Relaxed structures: Ca4P2O

Superlattices of Ca4P2O and Ca4As2O were built with (001) interfaces. Each has n planes of P and then n of As, and n was varied. Indices refer to the conventional cell of the ordered crystal (I4/mmm). Each stands free: its atoms and lattice relaxed, so the two kinds of layer share one in-plane lattice. The two pure crystals are given unstrained, in the same structure.

Ca4AsPO (I4mm), 3 + 3 superlattice, relaxed in PBEsol (VASP):
{"group": "I4mm", "cell": {"a": 4.483, "c": 45.316}, "sites": [["As", "2a", 0, 0, 0.1197], ["As", "2a", 0, 0, 0.2123], ["As", "2a", 0, 0, 0.7887], ["Ca", "2a", 0, 0, 0.0556], ["Ca", "2a", 0, 0, 0.2769], ["Ca", "2a", 0, 0, 0.3919], ["Ca", "2a", 0, 0, 0.6073], ["Ca", "2a", 0, 0, 0.7238], ["Ca", "2a", 0, 0, 0.9423], ["Ca", "4b", 0, 0.5, 0.166], ["Ca", "4b", 0, 0.5, 0.3354], ["Ca", "4b", 0, 0.5, 0.4992], ["O", "2a", 0, 0, 0.3362], ["O", "2a", 0, 0, 0.6663], ["O", "2a", 0, 0, 0.9995], ["P", "2a", 0, 0, 0.4547], ["P", "2a", 0, 0, 0.544], ["P", "2a", 0, 0, 0.8797]]}
